Relaxed structures: CrAs

In CrAs, every As atom was replaced by P or Sb. Each began in the structure of CrAs, and the atoms and the lattice relaxed within its symmetry.

CrP (P63/mmc), relaxed in PBEsol (VASP):
{"group": "P6_3/mmc", "cell": {"a": 3.037, "c": 5.949}, "sites": [["Cr", "2a", 0, 0, 0], ["P", "2c", "1/3", "2/3", 0.25]]}

CrSb (P63/mmc), held on the lattice of CrAs, spin-polarized, relaxed in PBEsol (VASP):
{"group": "P6_3/mmc", "cell": {"a": 3.579, "c": 5.519}, "sites": [["Cr", "2a", 0, 0, 0], ["Sb", "2c", "1/3", "2/3", 0.25]]}
